Crystal record: Sn2GeSi3C2 (Pm)

This crystal was derived from Ge3Si3C2 (Pm; itself made from Si by substitution) by replacing 66.7% of the Ge by Sn in an ordered pattern.

The geometry is from r2SCAN (VASP, 520 eV cutoff) under symmetry constraints. Single-point runs followed with the hybrid HSE06 (VASP). Values from PBEsol (GPAW) follow a separate relaxation.

Computing times, on virtual CPUs of a shared Intel Xeon server
Method | k-points | One run
r2SCAN (VASP) | 6×10×6 | not given
PBEsol (GPAW) | 6×10×6 | 4.3 min on 4 CPUs
HSE06 (VASP) | 6×8×6 | not given
One run is the wall time to compute the 8-atom cell from scratch, at fixed geometry with those k-points, plus any analysis of its bands, orbitals and charges, which differs between methods. HSE06 (VASP) takes its exact exchange from every second k-point along each axis.

The formation energy's elemental references include diamond-cubic C. Optical values are for the mean permittivity over polarisations, from direct transitions, broadened by 0.1 eV or more, and lack excitons, local fields and phonons. They have a k-mesh of their own (10×16×10), which can leave them a few per cent off. Free electrons have Gaussian fillings of 0.2 eV here, and an assumed damping of 0.1 eV. In tests on known metals, the reflectance of orange or red light was typically 5 points off, but up to 30 in coloured ones such as copper and gold. In tests on known crystals, the index and extinction at 193 nm were typically 0.1 off, and at times 0.6. HSE06 tends to make a metal's bands too wide and its moments too large, so a GGA is often nearer to measurement. The density of states is a broadened average over interpolated bands, and can be 20% or more from the value at the Fermi level itself.

The crystal is monoclinic (Pm). Its primitive cell in fractional coordinates:
a, b, c = 6.243, 3.646, 6.492 Å; α, β, γ = 90°, 90.92°, 90°
C 0.9483 0.5 0.6096
C 0.014 0.5 0.3799
Si 0.4809 0 0.8223
Si 0.934 0 0.2292
Si 0.5642 0 0.16
Ge 0.6282 0.5 0.6546
Sn 0.0601 0 0.8029
Sn 0.3704 0.5 0.3414

Property | r2SCAN | HSE06 | PBEsol
Formation energy (eV/atom) | 0.596 | n/a | 0.563
Volume per atom (Å³) | 18.47 | n/a | 18.13
Reflectance at 589 nm (%) | 40.6 | n/a | 45.4
Refractive index at 589 nm | 4.20 | n/a | 4.35
Extinction coefficient at 193 nm | 2.68 | n/a | 2.57
Density of states within 0.4 eV of E_F (states/eV per atom) | 0.18 | 0.11 | 0.24

It has no band gap in r2SCAN. It has none in HSE06 either.

In r2SCAN it is unstable against its elements.